Relaxed structures: Cs2CuBiCl6

Hydrostatic pressure was applied to Cs2CuBiCl6. The atoms and the lattice relaxed at each pressure.

Cs2CuBiCl6 (Fm-3m), at 2 GPa, relaxed in PBEsol:
{"group": "Fm-3m", "cell": {"a": 10.196}, "sites": [["Bi", "4a", 0, 0, 0], ["Cl", "24e", 0, 0, 0.2632], ["Cs", "8c", 0.25, 0.25, 0.25], ["Cu", "4b", 0, 0, 0.5]]}

Cs2CuBiCl6 (Fm-3m), at 4 GPa, relaxed in PBEsol:
{"group": "Fm-3m", "cell": {"a": 10.06}, "sites": [["Bi", "4a", 0, 0, 0], ["Cl", "24e", 0, 0, 0.2639], ["Cs", "8c", 0.25, 0.25, 0.25], ["Cu", "4b", 0, 0, 0.5]]}

Cs2CuBiCl6 (Fm-3m), at 8 GPa, relaxed in PBEsol:
{"group": "Fm-3m", "cell": {"a": 9.85}, "sites": [["Bi", "4a", 0, 0, 0], ["Cl", "24e", 0, 0, 0.2647], ["Cs", "8c", 0.25, 0.25, 0.25], ["Cu", "4b", 0, 0, 0.5]]}
